Computed properties of Ti4BCGe2 (P-6m2)

This crystal was derived from Ti2CGe (P63/mmc) by making a 2 + 2 superlattice of C and B (0001) planes.

Structure relaxed by PBEsol in the program VASP. Also run on that structure: LAK (VASP). Relaxed separately: the machine-learned potential MACE-MPA-0.

Computing times, on virtual CPUs of a shared server
Method | k-points | One run
PBEsol (VASP) | 12×12×1 | 3.3 min on 4 CPUs
LAK (VASP) | 12×12×1 | 45 min on 2 CPUs
MACE-MPA-0 | n/a | under 1 s on 1 CPU
One run is the wall time to compute the 16-atom cell from scratch, at fixed geometry with those k-points, plus any analysis of its bands, orbitals and charges, which differs between methods.

The density of states is a broadened average over interpolated bands, and can be 20% or more from the value at the Fermi level itself. The formation energy's elemental references include diamond-cubic C.

Method | Formation energy (eV/atom) | Volume per atom (Å³) | Bulk modulus (GPa) | Density of states within 0.4 eV of E_F (states/eV per atom)
PBEsol | −0.746 | 13.48 | n/a | 0.41
MACE-MPA-0 | −0.705 | 13.69 | 141 | n/a
LAK | n/a | n/a | n/a | 0.35

It has no band gap in PBEsol, and the states at the Fermi level are mainly Ti d.

At 0 K, MACE-MPA-0 finds no imaginary vibration in a supercell of 64 atoms.

The crystal is hexagonal (P-6m2). Its primitive cell in POSCAR format:
Ti4BCGe2
1.0
3.1033 0 0
-1.5516 2.6875 0
0 0 25.8638
B C Ti Ge
2 2 8 4
Direct
0 0 0.2481
0 0 0.5019
0 0 0.7517
0 0 0.9983
0.3333 0.6667 0.2952
0.3333 0.6667 0.7957
0.6667 0.3333 0.2011
0.6667 0.3333 0.7079
0.6667 0.3333 0.0421
0.6667 0.3333 0.5489
0.3333 0.6667 0.4548
0.3333 0.6667 0.9543
0.3333 0.6667 0.1216
0.3333 0.6667 0.6284
0.6667 0.3333 0.375
0.6667 0.3333 0.875